Monoclinic Au2Cu2AlIn3Te8 from first principles

Au2Cu2AlIn3Te8 was modelled from AuCuIn2Te4 (I-4) by replacing 25% of the In by Al in an ordered pattern.

We optimised the atoms and lattice with plane-wave r2SCAN in VASP, keeping the symmetry. We then ran the hybrid HSE06 (VASP) on the result. For comparison we relaxed it with PBEsol (VASP).

Computing times, on virtual CPUs of a shared Intel Xeon server
Method | k-points | One run
r2SCAN (VASP) | 4×4×3 | 5.1 min on 16 CPUs
PBEsol (VASP) | 4×4×3 | 3.1 min on 6 CPUs
CAM-B3LYP (VASP) | 2×2×2 | 7.9 min on 12 CPUs
HSE06 (VASP) | 2×2×2 | 4.8 min on 12 CPUs
One run is the wall time to compute the 16-atom cell from scratch, at fixed geometry with those k-points, plus any analysis of its bands, orbitals and charges, which differs between methods.

Spin-orbit coupling is left out of the properties listed below, though the crystal holds Te.

The crystal is monoclinic (C2). Its primitive cell in extended XYZ format, in Å:
16
Lattice="-3.1394 3.1391 6.2866 3.1394 -3.1391 6.2866 6.278 6.2774 0" pbc="T T T"
Cu 0 0 12.573
Cu 3.139 3.139 6.292
Al 0 0 6.279
In 3.139 3.139 0.005
In 3.109 -0.014 9.429
In 3.169 6.292 9.429
Te -1.569 1.63 7.701
Te 4.653 1.713 7.828
Te 1.617 1.567 4.843
Te 4.865 4.766 11.059
Te 1.625 4.564 7.828
Te 7.847 4.648 7.701
Te 1.413 1.512 11.059
Te 4.661 4.71 4.843
Au 3.067 -0.004 3.145
Au 3.211 6.282 3.145

Property | r2SCAN | HSE06 | PBEsol
Band gap (eV) | 0.31 | 0.79 | 0.00
Formation energy (eV/atom) | −0.343 | n/a | −0.207
Volume per atom (Å³) | 30.97 | n/a | 30.34
Harmonic-mean electron mass (m_e) | 0.037 | n/a | n/a

In r2SCAN the gap is direct in this ordered cell; the valence edge is mainly Te p and Cu d; the conduction edge is mainly Te s and In s. CAM-B3LYP typically makes a semiconductor's gap 2.5 eV too wide. The hybrid CAM-B3LYP in the program VASP disagrees on the band gap, giving 3.14 eV.

At 0 K, the machine-learned potential PET-OMat-S finds no imaginary vibration at the zone centre. Its r2SCAN energy of mixing from AuCuIn2Te4 and AuCuAl2Te4 in the I-4 structure is +6 meV/atom.